Relaxed structures: Sr2ZnTeO6

In Sr2ZnTeO6, one O atom in 24 (5-fold site) was replaced by N, F or Cl. All runs used one cell of 40 atoms, in which the atoms and the lattice relaxed.

Sr2ZnTeO6 (C2/m), relaxed in r2SCAN:
{"group": "C2/m", "cell": {"a": 9.71, "b": 5.612, "c": 5.671, "beta": 125.55}, "sites": [["O", "4i", 0.2402, 0.5, 0.797], ["O", "8j", 0.0301, 0.2588, 0.2921], ["Sr", "4i", 0.25, 0.5, 0.2527], ["Te", "2d", 0, 0.5, 0.5], ["Zn", "2a", 0, 0, 0]]}

Sr2ZnTeO6 (C2/m), relaxed in r2SCAN+D3(BJ)-ATM:
{"group": "C2/m", "cell": {"a": 9.685, "b": 5.596, "c": 5.657, "beta": 125.56}, "sites": [["O", "4i", 0.2405, 0.5, 0.797], ["O", "8j", 0.0299, 0.2585, 0.2916], ["Sr", "4i", 0.2499, 0.5, 0.2525], ["Te", "2d", 0, 0.5, 0.5], ["Zn", "2a", 0, 0, 0]]}

N substituting for O (5-fold site) in Sr2ZnTeO6 (C2/m), 1 in 24, spin-polarized, relaxed in r2SCAN:
40
Lattice="-3.3044 -5.6166 4.6357 3.3044 -5.6166 -4.6357 6.4101 -5.6166 4.6327" pbc="T T T"
O 2.635 -7.065 -3.266
O 5.533 -6.969 -1.328
Sr 3.241 -5.617 -1.14
O 2.998 -8.452 -0.941
Zn 4.859 -8.432 0.003
Zn 0.004 -5.617 -0.004
O 6.719 -8.451 0.925
N 1.791 -11.233 0.954
O 1.843 -5.617 0.959
Sr 6.465 -11.233 1.169
Sr 1.597 -8.427 1.176
Sr 1.597 -2.806 1.176
O -0.672 -7.074 1.347
O -0.672 -4.16 1.347
O 4.202 -12.588 1.363
O 4.202 -9.878 1.363
O -0.669 -9.785 1.37
O 4.177 -6.972 1.355
Te 3.221 -11.233 2.334
Te 8.061 -8.427 2.309
Te 3.208 -5.617 2.322
O 7.058 -7.074 3.231
O 7.092 -12.686 3.284
O 2.229 -9.881 3.308
O 7.092 -9.78 3.284
O 2.227 -6.968 3.281
O 2.227 -4.265 3.281
Sr -0.023 -5.617 3.408
Sr 4.822 -14.044 3.463
Sr 4.822 -8.422 3.463
O 4.567 -11.233 3.7
O -0.307 -8.398 3.695
O 4.564 -5.617 3.694
Zn 1.554 -8.418 4.639
O 3.415 -8.399 5.561
Sr 3.136 -11.233 5.79
O 0.872 -9.878 5.991
Te 4.756 -8.423 6.945
O 3.753 -9.776 7.867
Zn 3.114 -11.233 9.243

N substituting for O (5-fold site) in Sr2ZnTeO6 (C2/m), 1 in 24, spin-polarized, relaxed in PBEsol:
40
Lattice="-3.2998 -5.6015 4.6394 3.2998 -5.6015 -4.6394 6.3848 -5.6015 4.6247" pbc="T T T"
O 2.663 -7.037 -3.253
O 5.485 -6.96 -1.347
Sr 3.241 -5.602 -1.156
O 2.971 -8.429 -0.905
Zn 4.843 -8.41 -0.003
Zn 0.007 -5.602 -0.002
N 1.8 -11.203 0.924
O 6.716 -8.431 0.875
O 1.858 -5.602 0.912
Sr 6.439 -11.203 1.166
Sr 1.589 -8.409 1.182
Sr 1.589 -2.794 1.182
O 4.216 -12.564 1.374
O -0.637 -9.768 1.387
O 4.216 -9.842 1.374
O -0.638 -7.046 1.365
O 4.195 -6.963 1.37
O -0.638 -4.157 1.365
Te 3.202 -11.203 2.326
Te 8.033 -8.403 2.3
Te 3.196 -5.602 2.318
O 7.001 -7.045 3.202
O 7.032 -12.643 3.255
O 2.185 -9.844 3.293
O 7.032 -9.763 3.255
O 2.182 -6.957 3.259
O 2.182 -4.246 3.259
Sr -0.031 -5.602 3.412
Sr 4.808 -14.008 3.451
Sr 4.808 -8.398 3.451
O 4.529 -11.203 3.729
O -0.329 -8.376 3.735
O 4.531 -5.602 3.728
Zn 1.543 -8.394 4.637
Zn -3.281 -5.602 4.622
O 3.417 -8.374 5.515
Sr 3.113 -11.203 5.789
O 0.895 -9.842 6.009
Te 4.733 -8.401 6.939
O 3.701 -9.76 7.842

N substituting for O (5-fold site) in Sr2ZnTeO6 (C2/m), 1 in 24, spin-polarized, relaxed in r2SCAN+D3(BJ)-ATM:
40
Lattice="-3.2958 -5.6 4.623 3.2958 -5.6 -4.623 6.3943 -5.6 4.6205" pbc="T T T"
O 2.629 -7.042 -3.259
O 5.518 -6.95 -1.322
Sr 3.233 -5.6 -1.136
O 2.992 -8.427 -0.938
Zn 4.846 -8.407 0.003
Zn 0.004 -5.6 -0.003
O 6.7 -8.427 0.923
N 1.786 -11.2 0.95
O 1.836 -5.6 0.957
Sr 6.448 -11.2 1.166
Sr 1.593 -8.401 1.172
Sr 1.593 -2.799 1.172
O -0.671 -7.051 1.341
O 4.166 -6.953 1.35
O -0.671 -4.149 1.341
O 4.192 -12.553 1.358
O -0.667 -9.758 1.364
O 4.192 -9.847 1.358
Te 3.213 -11.2 2.328
Te 8.041 -8.402 2.304
Te 3.2 -5.6 2.316
O 7.04 -7.051 3.225
O 7.074 -12.647 3.278
O 2.222 -9.85 3.301
O 7.074 -9.753 3.278
O 2.221 -6.949 3.274
O 2.221 -4.251 3.274
Sr -0.023 -5.6 3.402
Sr 4.81 -14.003 3.455
Sr 4.81 -8.397 3.455
O 4.557 -11.2 3.69
O -0.304 -8.372 3.685
O 4.555 -5.6 3.684
Zn 1.551 -8.393 4.626
O 3.405 -8.373 5.545
Sr 3.129 -11.2 5.774
O 0.87 -9.847 5.972
Te 4.745 -8.398 6.927
O 3.744 -9.749 7.848
Zn 3.107 -11.2 9.219

F substituting for O (5-fold site) in Sr2ZnTeO6 (C2/m), 1 in 24, relaxed in r2SCAN:
40
Lattice="-3.3016 -5.6272 4.6243 3.3016 -5.6272 -4.6243 6.5029 -5.6272 4.6913" pbc="T T T"
O 2.668 -7.077 -3.264
Te 1.658 -8.438 -2.312
O 5.538 -7.012 -1.305
Sr 3.284 -5.627 -1.145
O 2.998 -8.45 -0.918
Zn 4.908 -8.44 0.037
Zn 0.04 -5.627 0.019
F 1.731 -11.254 0.779
O 6.817 -8.449 0.986
O 1.887 -5.627 0.952
Sr 6.521 -11.254 1.226
Sr 1.617 -8.414 1.201
Sr 1.617 -2.84 1.201
O 4.249 -12.64 1.366
O 4.249 -9.869 1.366
O -0.633 -9.805 1.36
O -0.644 -7.08 1.368
O 4.241 -6.983 1.399
O -0.644 -4.174 1.368
Te -1.644 -8.444 2.312
Te 3.242 -5.627 2.34
Te 3.347 -11.254 2.451
O 7.166 -12.703 3.33
O 2.237 -9.87 3.319
O 7.166 -9.806 3.33
O 7.151 -7.083 3.324
O 2.255 -6.982 3.294
O 2.255 -4.272 3.294
Sr 0.005 -5.627 3.442
Sr 4.91 -14.091 3.502
Sr 4.91 -8.418 3.502
O -0.303 -8.432 3.707
O 4.587 -5.627 3.742
O 4.672 -11.254 3.801
Zn 6.369 -5.627 4.624
Zn 1.607 -8.441 4.662
O 3.515 -8.433 5.611
Sr 3.218 -11.254 5.891
O 0.94 -9.898 6.023
O 3.85 -9.799 7.948

F substituting for O (5-fold site) in Sr2ZnTeO6 (C2/m), 1 in 24, relaxed in PBEsol:
40
Lattice="-3.2955 -5.6123 4.6212 3.2955 -5.6123 -4.6212 6.4851 -5.6123 4.6841" pbc="T T T"
O 2.695 -7.049 -3.255
Te 1.656 -8.415 -2.311
O 5.491 -6.992 -1.345
Sr 3.275 -5.612 -1.158
O 2.983 -8.418 -0.883
Zn 4.896 -8.412 0.031
Zn 0.037 -5.612 0.015
F 1.786 -11.225 0.789
O 6.806 -8.42 0.948
O 1.895 -5.612 0.914
Sr 6.493 -11.225 1.225
Sr 1.606 -8.382 1.203
Sr 1.606 -2.843 1.203
O 4.25 -12.605 1.378
O -0.601 -9.788 1.366
O 4.25 -9.845 1.378
O -0.614 -7.05 1.382
O 4.265 -6.977 1.408
O -0.614 -4.175 1.382
Te -1.64 -8.422 2.31
Te 3.235 -5.612 2.335
Te 3.333 -11.225 2.449
O 7.113 -12.658 3.305
O 2.196 -9.845 3.277
O 7.113 -9.791 3.305
O 7.113 -7.053 3.317
O 2.218 -6.976 3.279
O 2.218 -4.249 3.279
Sr 0.011 -5.612 3.43
Sr 4.903 -14.056 3.49
Sr 4.903 -8.393 3.49
O -0.312 -8.419 3.738
O 4.637 -11.225 3.837
O 4.559 -5.612 3.771
Zn 6.353 -5.612 4.624
Zn 1.6 -8.425 4.652
O 3.511 -8.417 5.57
Sr 3.208 -11.225 5.901
O 0.969 -9.86 6.03
O 3.817 -9.785 7.939

F substituting for O (5-fold site) in Sr2ZnTeO6 (C2/m), 1 in 24, relaxed in r2SCAN+D3(BJ)-ATM:
40
Lattice="-3.2942 -5.6118 4.613 3.2942 -5.6118 -4.613 6.4833 -5.6118 4.6762" pbc="T T T"
O 2.663 -7.056 -3.258
Te 1.655 -8.415 -2.306
O 5.523 -6.994 -1.302
Sr 3.275 -5.612 -1.143
O 2.994 -8.426 -0.915
Zn 4.895 -8.416 0.035
Zn 0.04 -5.612 0.019
F 1.727 -11.224 0.781
O 1.879 -5.612 0.947
O 6.794 -8.425 0.98
Sr 6.5 -11.224 1.219
Sr 1.613 -8.392 1.196
Sr 1.613 -2.832 1.196
O 4.235 -12.606 1.359
O -0.631 -9.779 1.354
O 4.235 -9.841 1.359
O -0.643 -7.059 1.362
O 4.23 -6.966 1.392
O -0.643 -4.164 1.362
Te -1.639 -8.421 2.306
Te 3.232 -5.612 2.332
Te 3.335 -11.224 2.443
O 7.144 -12.667 3.319
O 2.229 -9.842 3.311
O 7.144 -9.78 3.319
O 7.133 -7.062 3.316
O 2.247 -6.965 3.286
O 2.247 -4.259 3.286
Sr 0.004 -5.612 3.436
Sr 4.895 -14.052 3.491
Sr 4.895 -8.396 3.491
O -0.3 -8.41 3.698
O 4.573 -5.612 3.731
O 4.66 -11.224 3.79
Zn 1.601 -8.419 4.648
Zn 6.349 -5.612 4.609
O 3.5 -8.411 5.593
Sr 3.207 -11.224 5.872
O 0.935 -9.87 6.005
O 3.838 -9.774 7.929

Cl substituting for O (5-fold site) in Sr2ZnTeO6 (C2/m), 1 in 24, relaxed in r2SCAN:
40
Lattice="-3.3041 -5.633 4.6289 3.3041 -5.633 -4.6289 6.6793 -5.633 4.8176" pbc="T T T"
O 2.626 -7.082 -3.262
O 5.693 -7.023 -1.179
Sr 3.357 -5.633 -1.126
O 2.995 -8.489 -0.924
Zn 0.037 -5.633 -0.009
Zn 5.048 -8.474 0.135
Cl 1.746 -11.266 0.8
O 1.928 -5.633 1.016
O 6.977 -8.486 1.082
Sr 1.647 -8.354 1.244
Sr 1.647 -2.912 1.244
O -0.643 -7.097 1.348
O -0.643 -4.169 1.348
Sr 6.688 -11.266 1.374
O -0.678 -9.817 1.366
O 4.465 -12.656 1.534
O 4.465 -9.876 1.534
O 4.314 -6.994 1.453
Te 3.327 -5.633 2.393
Te 8.314 -8.447 2.497
Te 3.538 -11.266 2.599
O 2.325 -6.994 3.337
Sr 0.157 -5.633 3.259
O 2.325 -4.272 3.337
O 2.389 -9.876 3.45
O 7.232 -7.094 3.363
O 7.334 -12.725 3.479
O 7.334 -9.807 3.479
Sr 5.047 -14.094 3.607
Sr 5.047 -8.437 3.607
O -0.309 -8.41 3.705
O 4.645 -5.633 3.818
O 4.836 -11.266 3.963
Zn 6.378 -5.633 4.655
Zn 1.744 -8.425 4.764
O 3.673 -8.413 5.711
Sr 3.312 -11.266 5.969
O 1.01 -9.905 6.082
Te 5.01 -8.452 7.126
O 3.927 -9.805 7.992

Cl substituting for O (5-fold site) in Sr2ZnTeO6 (C2/m), 1 in 24, relaxed in PBEsol:
40
Lattice="-3.2981 -5.6169 4.6279 3.2981 -5.6169 -4.6279 6.6515 -5.6169 4.8055" pbc="T T T"
O 2.661 -7.05 -3.242
O 5.636 -7.006 -1.215
Sr 3.353 -5.617 -1.136
O 2.981 -8.462 -0.89
Zn 0.042 -5.617 -0.01
Zn 5.02 -8.451 0.122
Cl 1.767 -11.234 0.771
O 6.965 -8.466 1.041
O 1.933 -5.617 0.977
Sr 1.637 -8.338 1.247
Sr 1.637 -2.896 1.247
Sr 6.652 -11.234 1.374
O -0.637 -9.8 1.386
O -0.61 -7.074 1.355
O -0.61 -4.16 1.355
O 4.46 -12.624 1.541
O 4.46 -9.844 1.541
O 4.335 -6.986 1.463
Te 3.316 -5.617 2.385
Te 8.286 -8.424 2.487
Te 3.514 -11.234 2.596
Sr 0.159 -5.617 3.24
O 7.183 -7.063 3.344
O 2.285 -6.987 3.316
O 2.285 -4.247 3.316
O 2.338 -9.845 3.413
O 7.274 -12.679 3.451
O 7.274 -9.788 3.451
Sr 5.032 -14.056 3.591
Sr 5.032 -8.412 3.591
O -0.318 -8.389 3.738
O 4.607 -5.617 3.852
O 4.795 -11.234 3.992
Zn 6.348 -5.617 4.659
Zn 1.722 -8.399 4.75
O 3.667 -8.385 5.669
Sr 3.289 -11.234 5.972
O 1.037 -9.865 6.091
Te 4.988 -8.426 7.115
O 3.885 -9.788 7.971

Cl substituting for O (5-fold site) in Sr2ZnTeO6 (C2/m), 1 in 24, relaxed in r2SCAN+D3(BJ)-ATM:
40
Lattice="-3.2976 -5.6184 4.618 3.2976 -5.6184 -4.618 6.6535 -5.6184 4.7972" pbc="T T T"
O 2.622 -7.063 -3.256
O 5.675 -7.006 -1.181
Sr 3.347 -5.618 -1.124
O 2.995 -8.468 -0.921
Zn 0.04 -5.618 -0.007
Zn 5.023 -8.452 0.126
Cl 1.74 -11.237 0.797
O 1.917 -5.618 1.008
O 6.949 -8.464 1.073
Sr 1.642 -8.334 1.238
Sr 1.642 -2.903 1.238
O -0.642 -7.078 1.343
O -0.642 -4.159 1.343
Sr 6.663 -11.237 1.361
O -0.675 -9.792 1.362
O 4.298 -6.977 1.442
O 4.446 -12.624 1.521
O 4.446 -9.849 1.521
Te 3.314 -5.618 2.382
Te 8.286 -8.425 2.483
Te 3.524 -11.237 2.587
O 2.316 -6.977 3.327
Sr 0.153 -5.618 3.254
O 2.316 -4.26 3.327
O 2.377 -9.85 3.437
O 7.208 -7.074 3.351
O 7.311 -12.691 3.466
O 7.311 -9.783 3.466
Sr 5.026 -14.058 3.593
Sr 5.026 -8.416 3.593
O -0.303 -8.387 3.697
O 4.628 -5.618 3.804
O 4.821 -11.237 3.948
Zn 6.354 -5.618 4.637
Zn 1.725 -8.403 4.744
O 3.652 -8.392 5.691
Sr 3.296 -11.237 5.947
O 1.001 -9.878 6.06
Te 4.988 -8.431 7.101
O 3.911 -9.781 7.969
